Relaxed structures: Cs2Mg2KTlTe4

Shear strain was applied to Cs2Mg2KTlTe4 between [100] and [010]. The strain is the decrease of the right angle between them, in hundredths of a radian. Indices refer to the conventional cell of the ordered crystal (Cm). Only the atoms relaxed in the strained cells.

Cs2Mg2KTlTe4 (Cm), relaxed in HSE06 (VASP):
{"group": "Cm", "cell": {"a": 19.988, "b": 4.782, "c": 9.998, "beta": 115.49}, "sites": [["Cs", "2a", 0.2515, 0, 0.2687], ["Cs", "2a", 0.2547, 0.5, 0.7331], ["K", "2a", 0.0627, 0.5, 0.9199], ["Mg", "2a", 0.0602, 0, 0.4154], ["Mg", "2a", 0.4443, 0.5, 0.5913], ["Te", "2a", 0.1016, 0, 0.7204], ["Te", "2a", 0.1062, 0.5, 0.3132], ["Te", "2a", 0.3868, 0, 0.6596], ["Te", "2a", 0.4025, 0.5, 0.2804], ["Tl", "2a", 0.4293, 0, 0.098]]}

Cs2Mg2KTlTe4 (Cm), +1.5% shear strain between [100] and [010], relaxed in HSE06 (VASP):
10
Lattice="-0.0362 -4.7818 -0.0005 10.0109 2.4652 0.1376 -4.4223 -0.0338 8.9665" pbc="T T T"
Tl 8.148 0.037 0.998
Cs 3.838 0.026 2.48
Te 6.787 -2.35 2.625
Te 0.721 -2.402 2.837
Mg -0.633 -0.006 3.741
Mg 6.247 -2.346 5.423
Te 4.813 0.051 6.02
Te -1.155 -0.003 6.486
Cs 1.829 -2.372 6.643
K -2.834 -2.388 8.263

Cs2Mg2KTlTe4 (Cm), +1.5% shear strain between [100] and [010], relaxed in PBEsol (VASP):
10
Lattice="-0.0356 -4.7428 0 9.8431 2.4451 -0.0002 -4.4674 -0.0335 8.6927" pbc="T T T"
Tl 8.035 0.033 0.794
Cs 3.729 0.026 2.167
Te 6.622 -2.334 2.331
Te 0.71 -2.38 2.781
Mg -0.655 -0.002 3.644
Mg 6.05 -2.329 5.12
Te 4.598 0.048 5.68
Te -1.207 -0.001 6.376
Cs 1.745 -2.352 6.531
K -2.928 -2.366 8.039

Cs2Mg2KTlTe4 (Cm), +1.5% shear strain between [100] and [010], relaxed in r2SCAN (VASP):
10
Lattice="-0.0361 -4.7808 0 9.992 2.4647 0.0054 -4.5301 -0.0338 8.8081" pbc="T T T"
Tl 8.148 0.035 0.817
Cs 3.782 0.025 2.162
Te 6.752 -2.351 2.4
Te 0.687 -2.403 2.832
Mg -0.669 -0.007 3.712
Mg 6.156 -2.344 5.185
Te 4.713 0.053 5.726
Te -1.245 -0.002 6.45
Cs 1.796 -2.369 6.634
K -2.99 -2.385 8.148

Cs2Mg2KTlTe4 (Cm), +3% shear strain between [100] and [010], relaxed in HSE06 (VASP):
10
Lattice="-0.0724 -4.7818 -0.001 10.029 2.5395 0.1378 -4.4223 -0.0676 8.9665" pbc="T T T"
Tl 8.15 0.075 0.998
Cs 3.84 0.053 2.477
Te 6.771 -2.309 2.624
Te 0.701 -2.412 2.839
Mg -0.633 -0.012 3.743
Mg 6.23 -2.3 5.421
Te 4.815 0.102 6.017
Te -1.157 -0.006 6.488
Cs 1.811 -2.355 6.645
K -2.855 -2.386 8.264

Cs2Mg2KTlTe4 (Cm), +3% shear strain between [100] and [010], relaxed in PBEsol (VASP):
10
Lattice="-0.0711 -4.7428 0 9.8609 2.5188 -0.0002 -4.4674 -0.067 8.6927" pbc="T T T"
Tl 8.037 0.067 0.793
Cs 3.731 0.053 2.164
Te 6.606 -2.296 2.33
Te 0.691 -2.387 2.783
Mg -0.655 -0.004 3.646
Mg 6.033 -2.288 5.118
Te 4.599 0.096 5.677
Te -1.209 -0.002 6.378
Cs 1.727 -2.333 6.534
K -2.948 -2.36 8.04

Cs2Mg2KTlTe4 (Cm), +3% shear strain between [100] and [010], relaxed in r2SCAN (VASP):
10
Lattice="-0.0722 -4.7808 0 10.0101 2.5389 0.0054 -4.5301 -0.0675 8.8081" pbc="T T T"
Tl 8.15 0.069 0.817
Cs 3.784 0.05 2.158
Te 6.736 -2.312 2.398
Te 0.668 -2.415 2.834
Mg -0.669 -0.014 3.714
Mg 6.138 -2.297 5.183
Te 4.713 0.105 5.722
Te -1.248 -0.004 6.452
Cs 1.777 -2.348 6.638
K -3.011 -2.38 8.149

Cs2Mg2KTlTe4 (Cm), +4.5% shear strain between [100] and [010], relaxed in HSE06 (VASP):
10
Lattice="-0.1085 -4.7818 -0.0015 10.0471 2.6138 0.1381 -4.4223 -0.1013 8.9665" pbc="T T T"
Tl 8.153 0.111 0.997
Cs 3.843 0.081 2.473
Te 6.756 -2.269 2.621
Te 0.68 -2.423 2.842
Mg -0.634 -0.018 3.747
Mg 6.212 -2.255 5.418
Te 4.817 0.154 6.012
Te -1.16 -0.008 6.49
Cs 1.792 -2.337 6.65
K -2.878 -2.383 8.266

Cs2Mg2KTlTe4 (Cm), +4.5% shear strain between [100] and [010], relaxed in PBEsol (VASP):
10
Lattice="-0.1067 -4.7428 0 9.8787 2.5924 -0.0002 -4.4674 -0.1005 8.6927" pbc="T T T"
Tl 8.041 0.095 0.792
Cs 3.735 0.077 2.158
Te 6.592 -2.262 2.327
Te 0.671 -2.4 2.787
Mg -0.655 -0.01 3.65
Mg 6.015 -2.242 5.115
Te 4.601 0.147 5.671
Te -1.213 0.001 6.381
Cs 1.709 -2.31 6.539
K -2.973 -2.35 8.043

Cs2Mg2KTlTe4 (Cm), +4.5% shear strain between [100] and [010], relaxed in r2SCAN (VASP):
10
Lattice="-0.1083 -4.7808 -0.0001 10.0281 2.6132 0.0054 -4.5301 -0.1013 8.8081" pbc="T T T"
Tl 8.154 0.103 0.817
Cs 3.787 0.076 2.153
Te 6.721 -2.273 2.396
Te 0.648 -2.428 2.838
Mg -0.669 -0.022 3.718
Mg 6.12 -2.25 5.18
Te 4.715 0.158 5.717
Te -1.251 -0.007 6.455
Cs 1.759 -2.328 6.643
K -3.035 -2.375 8.151
